Crystal record: Ni5Co3Al8 (Pmmm)

This crystal was modelled from Ru5Co3Al8 (Pmmm; itself made from RuAl by substitution) by replacing Ru by Ni.

VASP relaxed the cell in PBEsol, with PBE PAW potentials (Al, Co, Ni), a 450 eV cutoff, Gaussian smearing of 0.1 eV. A copy was also relaxed with the machine-learned potential SevenNet-l3i5.

Computing times, on virtual CPUs of a shared server
Method | k-points | One run
PBEsol (VASP) | 10×5×3 | 2 min on 12 CPUs
SevenNet-l3i5 | n/a | 1.7 s on 1 CPU
One run is the wall time to compute the 16-atom cell from scratch, at fixed geometry with those k-points, plus any analysis of its bands, orbitals and charges, which differs between methods.

The density of states is a broadened average over interpolated bands, and can be 20% or more from the value at the Fermi level itself. The spins were started parallel, and another order may lie lower.

The crystal is orthorhombic, Pmmm (No. 47), with a = 2.852 Å, b = 5.693 Å, c = 11.404 Å. Its sites are Al 4u (0, 0.251, 0.3772), 4u (0, 0.248, 0.1245); Co 1h (1/2, 1/2, 1/2), 1d (1/2, 0, 1/2), 1b (1/2, 0, 0); Ni 2t (1/2, 1/2, 0.2510), 2s (1/2, 0, 0.2515), 1f (1/2, 1/2, 0).

At 0 K, SevenNet-l3i5 finds no imaginary vibration in a supercell of 32 atoms.

Formation energy (eV/atom): PBEsol gives −0.653, SevenNet-l3i5 gives −0.665
Spin moment per atom (μB): PBEsol gives 0.07
Volume per atom (Å³): PBEsol gives 11.57, SevenNet-l3i5 gives 11.96
Bulk modulus (GPa): SevenNet-l3i5 gives 164
Density of states within 0.4 eV of E_F (states/eV per atom): PBEsol gives 0.51

It has no band gap in PBEsol, and the states at the Fermi level are mainly Co d and Ni d.